Relaxed structures: Hg4SSeTe2

In Hg4SSeTe2, a fraction x of the Hg atoms was replaced by Cd. Every composition used one cell of 8 atoms with 4 of these sites, and the atoms and the lattice relaxed.

Hg4SSeTe2 (Amm2), relaxed in mBEEF (VASP):
{"group": "Amm2", "cell": {"a": 4.466, "b": 8.942, "c": 12.553}, "sites": [["Hg", "2a", 0, 0, 0.2567], ["Hg", "2a", 0, 0, 0.7583], ["Hg", "4e", 0.5, 0.2402, 0.4918], ["S", "2b", 0.5, 0, 0.3732], ["Se", "2b", 0.5, 0, 0.8779], ["Te", "4d", 0, 0.2486, 0.6251]]}

Hg4SSeTe2 (Amm2), relaxed in r2SCAN0 (VASP):
{"group": "Amm2", "cell": {"a": 4.444, "b": 8.915, "c": 12.45}, "sites": [["Hg", "2a", 0, 0, 0.2608], ["Hg", "2a", 0, 0, 0.7594], ["Hg", "4e", 0.5, 0.2404, 0.4894], ["S", "2b", 0.5, 0, 0.3729], ["Se", "2b", 0.5, 0, 0.8778], ["Te", "4d", 0, 0.2496, 0.6251]]}

Hg4SSeTe2 (Amm2), relaxed in optB88-vdW (SIESTA):
{"group": "Amm2", "cell": {"a": 4.531, "b": 9.075, "c": 12.638}, "sites": [["Hg", "2a", 0, 0, 0.2615], ["Hg", "2a", 0, 0, 0.7609], ["Hg", "4e", 0.5, 0.239, 0.4882], ["S", "2b", 0.5, 0, 0.3718], ["Se", "2b", 0.5, 0, 0.8791], ["Te", "4d", 0, 0.2491, 0.6251]]}

CdHg3SSeTe2 (Amm2), relaxed in PBEsol (our DFT code):
{"group": "Amm2", "cell": {"a": 4.424, "b": 8.859, "c": 12.468}, "sites": [["Cd", "2a", 0, 0, 0.2674], ["Hg", "2a", 0, 0, 0.7552], ["Hg", "4e", 0.5, 0.2432, 0.4889], ["S", "2b", 0.5, 0, 0.3739], ["Se", "2b", 0.5, 0, 0.8749], ["Te", "4d", 0, 0.246, 0.1254]]}

CdHg3SSeTe2 (Amm2), relaxed in HSE06 (VASP):
{"group": "Amm2", "cell": {"a": 4.481, "b": 8.929, "c": 12.516}, "sites": [["Cd", "2a", 0, 0, 0.268], ["Hg", "2a", 0, 0, 0.7536], ["Hg", "4e", 0.5, 0.2451, 0.4907], ["S", "2b", 0.5, 0, 0.3746], ["Se", "2b", 0.5, 0, 0.8732], ["Te", "4d", 0, 0.2455, 0.1246]]}

Cd2Hg2SSeTe2 (Amm2), relaxed in PBEsol (our DFT code):
{"group": "Amm2", "cell": {"a": 4.419, "b": 8.857, "c": 12.429}, "sites": [["Cd", "2a", 0, 0, 0.2652], ["Cd", "2a", 0, 0, 0.7586], ["Hg", "4e", 0.5, 0.2418, 0.4888], ["S", "2b", 0.5, 0, 0.3724], ["Se", "2b", 0.5, 0, 0.8749], ["Te", "4d", 0, 0.2485, 0.1257]]}

Cd2Hg2SSeTe2 (Amm2), relaxed in LDA (VASP):
{"group": "Amm2", "cell": {"a": 4.382, "b": 8.779, "c": 12.31}, "sites": [["Cd", "2a", 0, 0, 0.2653], ["Cd", "2a", 0, 0, 0.7583], ["Hg", "4e", 0.5, 0.242, 0.4888], ["S", "2b", 0.5, 0, 0.3723], ["Se", "2b", 0.5, 0, 0.8745], ["Te", "4d", 0, 0.2483, 0.126]]}

Cd2Hg2SSeTe2 (Amm2), relaxed in mBEEF (VASP):
{"group": "Amm2", "cell": {"a": 4.48, "b": 8.943, "c": 12.523}, "sites": [["Cd", "2a", 0, 0, 0.2659], ["Cd", "2a", 0, 0, 0.7557], ["Hg", "4e", 0.5, 0.2455, 0.4927], ["S", "2b", 0.5, 0, 0.3736], ["Se", "2b", 0.5, 0, 0.8729], ["Te", "4d", 0, 0.2476, 0.1232]]}

Cd2Hg2SSeTe2 (Amm2), relaxed in r2SCAN0 (VASP):
{"group": "Amm2", "cell": {"a": 4.455, "b": 8.878, "c": 12.416}, "sites": [["Cd", "2a", 0, 0, 0.2654], ["Cd", "2a", 0, 0, 0.7589], ["Hg", "4e", 0.5, 0.2426, 0.4901], ["S", "2b", 0.5, 0, 0.3724], ["Se", "2b", 0.5, 0, 0.8742], ["Te", "4d", 0, 0.2486, 0.1245]]}

Cd2Hg2SSeTe2 (Amm2), relaxed in HSE06 (VASP):
{"group": "Amm2", "cell": {"a": 4.47, "b": 8.924, "c": 12.554}, "sites": [["Cd", "2a", 0, 0, 0.265], ["Cd", "2a", 0, 0, 0.7586], ["Hg", "4e", 0.5, 0.2427, 0.4901], ["S", "2b", 0.5, 0, 0.3726], ["Se", "2b", 0.5, 0, 0.8743], ["Te", "4d", 0, 0.2487, 0.1247]]}

Cd2Hg2SSeTe2 (Amm2), relaxed in optB88-vdW (SIESTA):
{"group": "Amm2", "cell": {"a": 4.511, "b": 9.042, "c": 12.628}, "sites": [["Cd", "2a", 0, 0, 0.2653], ["Cd", "2a", 0, 0, 0.7593], ["Hg", "4e", 0.5, 0.2412, 0.4883], ["S", "2b", 0.5, 0, 0.3714], ["Se", "2b", 0.5, 0, 0.8755], ["Te", "4d", 0, 0.2489, 0.126]]}

Cd3HgSSeTe2 (Amm2), relaxed in PBEsol (our DFT code):
{"group": "Amm2", "cell": {"a": 4.423, "b": 8.816, "c": 12.422}, "sites": [["Cd", "2a", 0, 0, 0.7622], ["Cd", "4e", 0.5, 0.24, 0.488], ["Hg", "2a", 0, 0, 0.2608], ["S", "2b", 0.5, 0, 0.3735], ["Se", "2b", 0.5, 0, 0.8785], ["Te", "4d", 0, 0.2478, 0.6245]]}

Cd3HgSSeTe2 (Amm2), relaxed in HSE06 (VASP):
{"group": "Amm2", "cell": {"a": 4.461, "b": 8.922, "c": 12.546}, "sites": [["Cd", "2a", 0, 0, 0.7624], ["Cd", "4e", 0.5, 0.2401, 0.4882], ["Hg", "2a", 0, 0, 0.2585], ["S", "2b", 0.5, 0, 0.3735], ["Se", "2b", 0.5, 0, 0.8789], ["Te", "4d", 0, 0.2475, 0.6251]]}

Cd4SSeTe2 (Amm2), relaxed in LDA (VASP):
{"group": "Amm2", "cell": {"a": 4.368, "b": 8.735, "c": 12.254}, "sites": [["Cd", "2a", 0, 0, 0.2644], ["Cd", "2a", 0, 0, 0.7591], ["Cd", "4e", 0.5, 0.2418, 0.4881], ["S", "2b", 0.5, 0, 0.3736], ["Se", "2b", 0.5, 0, 0.8767], ["Te", "4d", 0, 0.2488, 0.1249]]}

Cd4SSeTe2 (Amm2), relaxed in mBEEF (VASP):
{"group": "Amm2", "cell": {"a": 4.473, "b": 8.934, "c": 12.552}, "sites": [["Cd", "2a", 0, 0, 0.2655], ["Cd", "2a", 0, 0, 0.7558], ["Cd", "4e", 0.5, 0.2448, 0.4892], ["S", "2b", 0.5, 0, 0.3759], ["Se", "2b", 0.5, 0, 0.8744], ["Te", "4d", 0, 0.2473, 0.125]]}

Cd4SSeTe2 (Amm2), relaxed in r2SCAN0 (VASP):
{"group": "Amm2", "cell": {"a": 4.436, "b": 8.869, "c": 12.432}, "sites": [["Cd", "2a", 0, 0, 0.2645], ["Cd", "2a", 0, 0, 0.759], ["Cd", "4e", 0.5, 0.2425, 0.4883], ["S", "2b", 0.5, 0, 0.3739], ["Se", "2b", 0.5, 0, 0.8762], ["Te", "4d", 0, 0.2488, 0.1249]]}

Cd4SSeTe2 (Amm2), relaxed in HSE06 (VASP):
{"group": "Amm2", "cell": {"a": 4.452, "b": 8.907, "c": 12.55}, "sites": [["Cd", "2a", 0, 0, 0.2643], ["Cd", "2a", 0, 0, 0.7587], ["Cd", "4e", 0.5, 0.2425, 0.4885], ["S", "2b", 0.5, 0, 0.3741], ["Se", "2b", 0.5, 0, 0.8762], ["Te", "4d", 0, 0.2488, 0.1249]]}

Cd4SSeTe2 (Amm2), relaxed in optB88-vdW (SIESTA):
{"group": "Amm2", "cell": {"a": 4.488, "b": 8.981, "c": 12.604}, "sites": [["Cd", "2a", 0, 0, 0.2636], ["Cd", "2a", 0, 0, 0.7599], ["Cd", "4e", 0.5, 0.241, 0.4881], ["S", "2b", 0.5, 0, 0.373], ["Se", "2b", 0.5, 0, 0.8775], ["Te", "4d", 0, 0.2497, 0.125]]}
